Relaxed structures: NaCl

In NaCl, every Na atom was replaced by Li, K or Tl. Each began in the structure of NaCl, and the atoms and the lattice relaxed within its symmetry.

NaCl (Fm-3m), relaxed in PBE (ABINIT):
{"group": "Fm-3m", "cell": {"a": 5.71}, "sites": [["Cl", "4b", 0, 0, 0.5], ["Na", "4a", 0, 0, 0]]}

NaCl (Fm-3m), relaxed in PBEsol+SOC (VASP):
{"group": "Fm-3m", "cell": {"a": 5.604}, "sites": [["Cl", "4b", 0, 0, 0.5], ["Na", "4a", 0, 0, 0]]}

NaCl (Fm-3m), relaxed in r2SCAN+rVV10 (VASP):
{"group": "Fm-3m", "cell": {"a": 5.534}, "sites": [["Cl", "4b", 0, 0, 0.5], ["Na", "4a", 0, 0, 0]]}

LiCl (Fm-3m), relaxed in PBE (ABINIT):
{"group": "Fm-3m", "cell": {"a": 5.151}, "sites": [["Cl", "4b", 0, 0, 0.5], ["Li", "4a", 0, 0, 0]]}

LiCl (Fm-3m), relaxed in PBEsol+SOC (VASP):
{"group": "Fm-3m", "cell": {"a": 5.069}, "sites": [["Cl", "4b", 0, 0, 0.5], ["Li", "4a", 0, 0, 0]]}

LiCl (Fm-3m), relaxed in r2SCAN+rVV10 (VASP):
{"group": "Fm-3m", "cell": {"a": 5.075}, "sites": [["Cl", "4b", 0, 0, 0.5], ["Li", "4a", 0, 0, 0]]}

KCl (Fm-3m), relaxed in PBE (ABINIT):
{"group": "Fm-3m", "cell": {"a": 6.381}, "sites": [["Cl", "4b", 0, 0, 0.5], ["K", "4a", 0, 0, 0]]}

KCl (Fm-3m), relaxed in PBEsol+SOC (VASP):
{"group": "Fm-3m", "cell": {"a": 6.249}, "sites": [["Cl", "4b", 0, 0, 0.5], ["K", "4a", 0, 0, 0]]}

TlCl (Fm-3m), relaxed in PBE (ABINIT):
{"group": "Fm-3m", "cell": {"a": 6.526}, "sites": [["Cl", "4b", 0, 0, 0.5], ["Tl", "4a", 0, 0, 0]]}

TlCl (Fm-3m), relaxed in PBEsol+SOC (VASP):
{"group": "Fm-3m", "cell": {"a": 6.316}, "sites": [["Cl", "4b", 0, 0, 0.5], ["Tl", "4a", 0, 0, 0]]}

TlCl (Fm-3m), relaxed in r2SCAN+rVV10 (VASP):
{"group": "Fm-3m", "cell": {"a": 6.365}, "sites": [["Cl", "4b", 0, 0, 0.5], ["Tl", "4a", 0, 0, 0]]}
